Ca2TmMn4O8 (Amm2)

The starting structure is that of Ba2YCu4O8 (Cmmm), with Y replaced by Tm, Cu replaced by Mn, and Ba replaced by Ca.

VASP relaxed the atoms and the lattice in PBE+U, with PBE PAW potentials (O, Ca_pv, Mn_pv, Tm_3), a 520 eV cutoff, Gaussian smearing of 0.05 eV, U = 3.9 eV on Mn d and 6×6×6 k-points along the computed cell's own vectors. r2SCAN was run once at that geometry, with no U, from the same starting spins. The spins are collinear and spin–orbit coupling is left out, so no moment has an orbital part. An atom's moment is the part within a sphere round it, so the atoms' moments needn't add up to the cell's. In a test, such moments on V to Ni lay typically 0.2 to 0.4 μB from measured ordered moments. In a test, a search of spin orders like the one below ended with antiparallel spins for three in four known antiferromagnets, and with parallel ones for seven in eight ferromagnets.

Computing times, on virtual CPUs of a shared Intel Xeon server
Method | k-points | Work | Runs | Total CPU time
PBE+U (VASP) | 6×6×6 | 1 cell of 15 atoms, relaxed | 20 | 11 h
r2SCAN (VASP) | 6×6×6 | 1 cell of 15 atoms, fixed geometry | 1 | 3.1 h
A total includes any relaxation, mostly from another method's geometry, and further runs for band edges, spin states, other properties or references, whose cells and meshes can differ.

A machine-learned potential finds that the relaxed structure, once disturbed, distorts and gains about 119 meV per atom or more. The 4f electrons of Tm are frozen in the core, as in Tm³⁺, so no computed moment includes theirs. By Hund's rules the free ion has 7 μB, from spin and orbit together, and a crystal's field can lower that. In a metal, r2SCAN tends to overstate moments. The PBE+U formation energy is against the pure elements, each relaxed by the same method but with no U on Mn. It includes the fitted corrections of Wang et al. (2021) that the Materials Project uses: −0.687 eV for each O and −1.668 eV for each Mn. In a test on known compounds, such values lay typically 0.05 eV per atom from measured enthalpies, and over 0.18 in one case of ten. It doesn't show whether the crystal is stable against other compounds.

The crystal is orthorhombic, Amm2 (No. 38), with a = 3.645 Å, b = 4.015 Å, c = 28.270 Å. These and the sites are of the conventional cell, and the computed one has 15 atoms.

Element | Site | Position | Spin moment in PBE+U, without the 4f electrons of Tm (μB) | Spin moment in r2SCAN, without the 4f electrons of Tm (μB)
O | 2a | 0, 0, 0.1399 | −0.01 | 0.04
O | 2a | 0, 0, 0.8609 | 0.00 | −0.06
O | 2a | 0, 0, 0.5640 | −0.01 | 0.04
O | 2a | 0, 0, 0.4572 | −0.01 | −0.04
O | 2b | 1/2, 0, 0.0360 | 0.02 | 0.06
O | 2b | 1/2, 0, 0.9394 | 0.00 | −0.07
O | 2a | 0, 0, 0.7105 | −0.01 | −0.02
O | 2a | 0, 0, 0.2921 | 0.01 | 0.02
Ca | 2b | 1/2, 0, 0.3585 | −0.01 | −0.02
Ca | 2b | 1/2, 0, 0.6396 | 0.01 | 0.02
Mn | 2a | 0, 0, 0.0684 | 4.25 | 4.09
Mn | 2a | 0, 0, 0.9319 | −4.00 | −3.85
Mn | 2a | 0, 0, 0.2133 | −4.49 | −3.92
Mn | 2a | 0, 0, 0.7868 | 4.49 | 3.91
Tm | 2b | 1/2, 0, 0.5014 | 0.00 | 0.00

Property | Method and value
Net spin moment of the 15-atom cell, without the 4f electrons of Tm | PBE+U gives 0.26 μB, r2SCAN gives 0.24 μB
Formation energy | PBE+U gives −2.481 eV/atom
Volume | PBE+U gives 13.79 Å³ per atom

In PBE+U the state given has antiparallel spins that don't cancel, and no gap or one of under 0.1 eV. Its spins started with sizes of 5 μB on Mn. The crystal was first relaxed from a start with parallel spins, and two other patterns of signs were then tried at that geometry. The lower lay 14 meV per atom of Mn below the first state, so it was relaxed in its turn and is the one given. The first had parallel spins, with a net moment of 18.31 μB for this cell. An order that wasn't tried may lie lower. The relaxation kept the symmetry of the atoms and their starting spins. Any distortions of under 0.02 Å were then averaged out. The crystal started in the space group Cmmm and ended in Amm2. That change may belong to this one state at 0 K, and need not be seen in a sample. r2SCAN reached another spin state than PBE+U did.